Crystal record: TiMnRh2 (P4/mmm)

TiMnRh2 was modelled from ScMnRh2 (P4/mmm) by replacing Sc by Ti.

PBEsol: plane-wave DFT (VASP), gave the structure
r2SCAN+SOC: meta-GGA DFT (VASP), at the PBEsol geometry
PET-OMat-S: machine-learned potential, relaxed for itself

Computing times, on virtual CPUs of a shared AMD EPYC server
Method | k-points | One run
PBEsol (VASP) | 9×9×12 | not given
r2SCAN+SOC (VASP) | 9×9×12 | not given
MVS (VASP) | 9×9×12 | not given
SCAN (GPAW) | 9×9×12 | 6 min on 8 CPUs
PET-OMat-S | n/a | under 1 s on 1 CPU
PBEsol+DMFT (w2dynamics) | 16×14×14 | not given
One run is the wall time to compute the 4-atom cell from scratch, at fixed geometry with those k-points, plus any analysis of its bands, orbitals and charges, which differs between methods. DMFT's k-points and times are for primitive cells, which can have fewer atoms, and one run covers its bands and all the iterations of its loop.

PBEsol: This metal's shear constants change too much with the k-mesh or smearing to give. The formation energy's elemental references include antiferromagnetic fcc Mn. The anisotropy is the energy with the spins across an axis, as a mean over such directions, less that with them along it. Here that axis is the crystal's main axis of symmetry. It is the spin-orbit part alone, with no dipolar or shape energy, for a perfectly ordered crystal at 0 K, from the magnetic force theorem on a finer k-mesh than the one listed (in the first method, 16×16×19). In tests on 17 metals, PBEsol gave the measured sign for 16, but came within a factor of two for only 10. Bulk TiMnRh2 was computed with parallel spins. At its relaxed geometry under PBEsol, the lower of two antiparallel starts ends about 85 meV per magnetic atom lower, so the moment, gap and stability given are not the ground state's.

The crystal is tetragonal (P4/mmm). Its primitive cell in extended XYZ format, in Å:
4
Lattice="4.068 0 0 0 4.068 0 0 0 3.3338" pbc="T T T"
Ti 0 0 0
Mn 2.034 2.034 0
Rh 0 2.034 1.667
Rh 2.034 0 1.667

At 0 K, PBEsol finds no imaginary vibration at the zone centre.

Property | Method and value
Formation energy (eV/atom) | PBEsol gives −0.511, PET-OMat-S gives −0.563
Spin moment per atom (μB) | PBEsol gives 1.02, r2SCAN+SOC gives 1.18
Volume per atom (Å³) | PBEsol gives 13.79, PET-OMat-S gives 14.39
Magnetocrystalline anisotropy (positive for an easy axis), in meV/atom | PBEsol gives 0.008

It has no band gap in PBEsol, and the states at the Fermi level are mainly Rh d and Mn d. Dynamical mean-field theory (PBEsol+DMFT in w2dynamics; U = 6 eV and J = 0.76 eV on Mn d; U = 4.5 eV and J = 0.67 eV on Rh d; U = 3.7 eV and J = 0.57 eV on Ti d) describes the paramagnet at 600 K. Such results depend on U and J. The paramagnet is a bad metal, in which d electrons of Mn scatter too strongly to form quasiparticles, so it has no mass enhancement. It has unscreened d moments of up to 3.7 μB.